Crystal record: Hg2Mg3STe3Se (Pm)

This crystal was built from Hg2Zn3SSe4 (R3m; itself made from Zn5SSe4 by substitution) by replacing Zn by Mg, then replacing 75% of the Se by Te in an ordered pattern.

r2SCAN: meta-GGA DFT (VASP), gave the structure
HSE06: hybrid DFT (VASP), at the r2SCAN geometry
PBEsol: plane-wave DFT (VASP), relaxed for itself

Computing times, on virtual CPUs of a shared Intel Xeon server
Method | k-points | One run
r2SCAN (VASP) | 5×3×1 | 5.8 min on 2 CPUs
PBEsol (VASP) | 5×3×1 | 5.3 min on 1 CPU
r2SCANh (VASP) | 3×2×1 | 4.9 min on 8 CPUs
HSE06 (VASP) | 3×2×1 | 4.8 min on 8 CPUs
One run is the wall time to compute the 20-atom cell from scratch, at fixed geometry with those k-points, plus any analysis of its bands, orbitals and charges, which differs between methods.

Spin-orbit coupling is left out of the properties listed below, though the crystal holds Hg and Te. The formation energy's elemental references include the S8 molecule.

The crystal is monoclinic (Pm). Its primitive cell in POSCAR format:
Hg2Mg3STe3Se
1.0
0 -3.8518 2.2238
-0.0081 3.8435 6.6572
-18.0239 -1.2718 -2.2027
S Mg Te Se Hg
2 6 6 2 4
Direct
0.5 0.4509 0.8547
0 0.9513 0.8536
0.5 0.4964 0.9904
0 0.9947 0.9884
0.5 0.3138 0.3907
0 0.7839 0.4037
0.5 0.9159 0.2013
0 0.3839 0.1998
0 0.5573 0.6591
0.5 0.0515 0.6575
0 0.1491 0.4422
0 0.7454 0.2501
0.5 0.8499 0.0464
0 0.3458 0.0459
0.5 0.6456 0.4439
0.5 0.2527 0.2469
0 0.6065 0.8185
0.5 0.1047 0.8157
0 0.2047 0.5975
0.5 0.6962 0.5936

Method | Band gap (eV) | Formation energy (eV/atom) | Volume per atom (Å³)
r2SCAN | 0.00 | −0.784 | 30.82
HSE06 | 0.25 | n/a | n/a
PBEsol | 0.00 | −0.627 | 30.34

It has no band gap in r2SCAN.

At 0 K, the machine-learned potential MACE-MPA-0 finds no imaginary vibration in a supercell of 40 atoms.